Relaxed structures: AgIn

Biaxial strain was applied to AgIn in the (11-20) plane. Positive strain is tensile. The atoms and the rest of the lattice relaxed, so that the only stress is the imposed one.

AgIn (P-6m2), -2% biaxial strain in the (11-20) plane, relaxed in PBEsol (VASP):
{"group": "Amm2", "cell": {"a": 4.432, "b": 3.287, "c": 5.415}, "sites": [["Ag", "2a", 0, 0, 0.9969], ["In", "2b", 0.5, 0, 0.3364]]}

AgIn (P-6m2), -1% biaxial strain in the (11-20) plane, relaxed in PBEsol (VASP):
{"group": "Amm2", "cell": {"a": 4.477, "b": 3.234, "c": 5.47}, "sites": [["Ag", "2a", 0, 0, 0.9987], ["In", "2b", 0.5, 0, 0.3347]]}

AgIn (P-6m2), +1% biaxial strain in the (11-20) plane, relaxed in PBEsol (VASP):
{"group": "Amm2", "cell": {"a": 4.567, "b": 3.128, "c": 5.581}, "sites": [["Ag", "2a", 0, 0, 0.999], ["In", "2b", 0.5, 0, 0.6677]]}

AgIn (P-6m2), +2% biaxial strain in the (11-20) plane, relaxed in PBEsol (VASP):
{"group": "Amm2", "cell": {"a": 4.613, "b": 3.077, "c": 5.636}, "sites": [["Ag", "2a", 0, 0, 0.9987], ["In", "2b", 0.5, 0, 0.668]]}

AgIn (P-6m2), +2% biaxial strain in the (11-20) plane, other dimensions held, relaxed in PBEsol (VASP):
{"group": "Amm2", "cell": {"a": 4.613, "b": 3.19, "c": 5.636}, "sites": [["Ag", "2a", 0, 0, 0.9995], ["In", "2b", 0.5, 0, 0.6672]]}
